Trigonal Nd2Co5Zn2 from first principles

The starting structure is that of Ce2Cu5Zn2 (R-3m), with Ce replaced by Nd, and Cu replaced by Co.

VASP relaxed the atoms and the lattice in PBE, with PBE PAW potentials (Co, Zn, Nd_3), a 520 eV cutoff, Gaussian smearing of 0.1 eV and 6×6×6 k-points along the computed cell's own vectors. The spins are collinear and spin–orbit coupling is left out, so no moment has an orbital part. An atom's moment is the part within a sphere round it, so the atoms' moments needn't add up to the cell's. In a test, such moments on V to Ni lay typically 0.2 to 0.4 μB from measured ordered moments. In a test, a search of spin orders like the one below ended with antiparallel spins for three in four known antiferromagnets, and with parallel ones for seven in eight ferromagnets.

Computing times, on virtual CPUs of a shared Intel Xeon server
Method | k-points | Work | Runs | Total CPU time
PBE (VASP) | 6×6×6 | 1 cell of 18 atoms, relaxed | 6 | 24 h
A total includes any relaxation, mostly from another method's geometry, and further runs for band edges, spin states, other properties or references, whose cells and meshes can differ.

The 4f electrons of Nd are frozen in the core, as in Nd³⁺, so no computed moment includes theirs. By Hund's rules the free ion has 3.27 μB, from spin and orbit together, and a crystal's field can lower that. The PBE formation energy is against the pure elements, each relaxed by the same method, and has no fitted corrections. In a test on known compounds, such values lay typically 0.05 eV per atom from measured enthalpies, and over 0.18 in one case of ten. It doesn't show whether the crystal is stable against other compounds.

Net spin moment of the 18-atom cell, without the 4f electrons of Nd: PBE gives 0.00 μB
Formation energy: PBE gives −0.120 eV/atom
Volume: PBE gives 15.72 Å³ per atom

In PBE the state given has antiparallel spins that cancel, and no gap or one of under 0.1 eV. Its spins started with sizes of 2.5 μB on Co. The crystal was first relaxed from a start with parallel spins, and two other patterns of signs were then tried at that geometry. The lower lay 9 meV per atom of Co below the first state, so it was relaxed in its turn and is the one given. The first had parallel spins, with a net moment of 10.11 μB for this cell. So small a difference leaves the true order open. The relaxation kept the symmetry of the atoms and their starting spins. Any distortions of under 0.02 Å were then averaged out.

The crystal is trigonal (R-3m). Its 18-atom cell in POSCAR format:
Nd2Co5Zn2
1.0
-5.1309 0 0
2.5655 -4.4435 0
2.5655 1.4812 12.4146
Co Zn Nd
10 4 4
Direct
0.2843 0.392 0.6762
0.2161 0.608 0.3238
0.2843 0.8923 0.6762
0.4485 0.7242 0.1727
0.7157 0.1077 0.3238
0.7157 0.608 0.3238
0.7839 0.392 0.6762
0.2185 0.6093 0.8278
0.5515 0.2758 0.8273
0.7815 0.3907 0.1722
0.5 0.5 0
0 0.5 0.5
0.5 0 0
0 0.5 0
0.1114 0.0557 0.1671
0.7058 0.8529 0.5587
0.2942 0.1471 0.4413
0.8886 0.9443 0.8329

Spin moments in μB, without the 4f electrons of Nd, in the same order of atoms:
PBE: 1.14 −1.14 1.14 −1.19 −1.14 −1.14 1.14 1.25 1.19 −1.25 0.00 0.00 0.00 0.00 0.14 −0.16 0.16 −0.14